Relaxed structures: ScInAl2O6

One point defect at a time was put into ScInAl2O6: In vacancy; Al-on-In antisite. The perfect cell has 40 atoms. Its lattice was held, and the atoms relaxed.

A neutral Al-on-In antisite in ScInAl2O6 (R3), 40-atom cell, relaxed in PBEsol (VASP):
{"group": "R3", "cell": {"a": 10.22, "c": 13.253}, "sites": [["Al", "3a", 0, 0, 0.3522], ["Al", "3a", 0, 0, 0.6472], ["Al", "3a", 0, 0, 0.85], ["Al", "9b", 0.0059, 0.5035, 0.3515], ["Al", "9b", 0.1695, 0.8302, 0.1845], ["In", "9b", 0.1668, 0.3338, 0.9643], ["O", "9b", 0.0033, 0.807, 0.0898], ["O", "9b", 0.0038, 0.3109, 0.0913], ["O", "9b", 0.0065, 0.18, 0.5901], ["O", "9b", 0.0093, 0.7009, 0.5865], ["O", "9b", 0.0171, 0.865, 0.7513], ["O", "9b", 0.03, 0.1622, 0.2544], ["O", "9b", 0.1734, 0.1424, 0.4211], ["O", "9b", 0.1773, 0.0353, 0.9201], ["Sc", "3a", 0, 0, 0.1338], ["Sc", "9b", 0.0032, 0.5029, 0.1341]]}
